Relaxed structures: Cs2NaYF6

The amount of S in Cs2NaYF6 was varied, by putting it in place of one F atom in cells of 20 and 10 atoms. In each cell the atoms and the lattice relaxed.

S substituting for F in Cs2NaYF6 (Fm-3m), 8.33% S, spin-polarized, relaxed in PBE (Quantum ESPRESSO):
20
Lattice="0 4.5667 -4.9847 0 4.5667 4.9847 9.2974 0 0" pbc="T T T"
Y 0 4.567 -4.948
F 2.168 4.567 -4.75
Na 4.649 4.567 -4.672
F 7.13 4.567 -4.75
F 0 4.567 -2.705
F 4.649 4.567 -2.384
Na 0 4.567 -0.252
F 2.441 4.567 -0.313
F 6.857 4.567 -0.313
Y 4.649 4.567 -0.212
F 0 2.206 0.012
F 0 6.928 0.012
F 4.649 2.418 0.105
F 4.649 6.715 0.105
Cs 2.186 2.24 2.429
Cs 7.112 2.24 2.429
Cs 2.186 6.893 2.429
Cs 7.112 6.893 2.429
S 4.649 4.567 2.547
F 0 4.567 2.833

S substituting for F in Cs2NaYF6 (Fm-3m), 16.7% S, spin-polarized, relaxed in PBE (Quantum ESPRESSO):
10
Lattice="0 4.6502 5.0915 4.6502 0 5.0915 4.6502 4.6502 0" pbc="T T T"
Cs 2.325 2.325 2.378
S 4.65 4.65 2.597
F 4.65 2.174 5.11
F 2.174 4.65 5.11
F 7.126 4.65 5.11
F 4.65 7.126 5.11
Na 4.65 4.65 5.346
Cs 6.975 6.975 7.47
F 4.65 4.65 7.787
Y 4.65 4.65 9.991
